Relaxed structures: Mn

In pure Mn, every Mn atom was replaced by Co, Mo or Ru. Each began in the structure of Mn, and the atoms and the lattice relaxed within its symmetry.

Co (Fmmm), spin-polarized, not the ground state, unstable to distortion according to a learned potential, relaxed in PBE:
{"group": "Fmmm", "cell": {"a": 2.602, "b": 4.023, "c": 4.22}, "sites": [["Co", "4a", 0, 0, 0]]}

Ru (I4/mmm), unstable to distortion according to a learned potential, relaxed in PBE:
{"group": "I4/mmm", "cell": {"a": 3.231, "c": 2.732}, "sites": [["Ru", "2a", 0, 0, 0]]}
